Relaxed structures: Ga3Al2As2Sb3

Shear strain was applied to Ga3Al2As2Sb3 between [001] and [010]. The strain is the decrease of the right angle between them, in hundredths of a radian. Indices refer to the conventional cell of the ordered crystal (Imm2). Only the atoms relaxed in the strained cells.

Ga3Al2As2Sb3 (Imm2), +1.8% shear strain between [001] and [010], relaxed in PBEsol (GPAW):
{"group": "Cm", "cell": {"a": 21.767, "b": 4.219, "c": 5.944, "beta": 104.81}, "sites": [["Al", "2a", 0.1927, 0, 0.2046], ["Al", "2a", 0.3083, 0.5, 0.8208], ["As", "2a", 0.0965, 0, 0.3481], ["As", "2a", 0.4031, 0.5, 0.155], ["Ga", "2a", 0.0005, 0, 0.0131], ["Ga", "2a", 0.1002, 0.5, 0.5817], ["Ga", "2a", 0.4002, 0, 0.3825], ["Sb", "2a", 0.1997, 0.5, 0.9469], ["Sb", "2a", 0.2994, 0, 0.5483], ["Sb", "2a", 0.4995, 0, 0.749]]}

Ga3Al2As2Sb3 (Imm2), +3.6% shear strain between [001] and [010], relaxed in PBEsol (GPAW):
{"group": "Cm", "cell": {"a": 21.666, "b": 4.219, "c": 5.944, "beta": 103.85}, "sites": [["Al", "2a", 0.1932, 0, 0.2047], ["Al", "2a", 0.3087, 0.5, 0.8215], ["As", "2a", 0.0962, 0, 0.3477], ["As", "2a", 0.4028, 0.5, 0.155], ["Ga", "2a", 0.001, 0, 0.0135], ["Ga", "2a", 0.1004, 0.5, 0.5815], ["Ga", "2a", 0.4004, 0, 0.3829], ["Sb", "2a", 0.1992, 0.5, 0.9458], ["Sb", "2a", 0.2989, 0, 0.5488], ["Sb", "2a", 0.499, 0, 0.7486]]}

Ga3Al2As2Sb3 (Imm2), +5.4% shear strain between [001] and [010], relaxed in PBEsol (GPAW):
{"group": "Cm", "cell": {"a": 21.567, "b": 4.219, "c": 5.945, "beta": 102.89}, "sites": [["Al", "2a", 0.1937, 0, 0.2048], ["Al", "2a", 0.3092, 0.5, 0.8221], ["As", "2a", 0.096, 0, 0.3474], ["As", "2a", 0.4026, 0.5, 0.155], ["Ga", "2a", 0.0016, 0, 0.0138], ["Ga", "2a", 0.1006, 0.5, 0.5812], ["Ga", "2a", 0.4007, 0, 0.3833], ["Sb", "2a", 0.1987, 0.5, 0.9448], ["Sb", "2a", 0.2984, 0, 0.5493], ["Sb", "2a", 0.4985, 0, 0.7483]]}
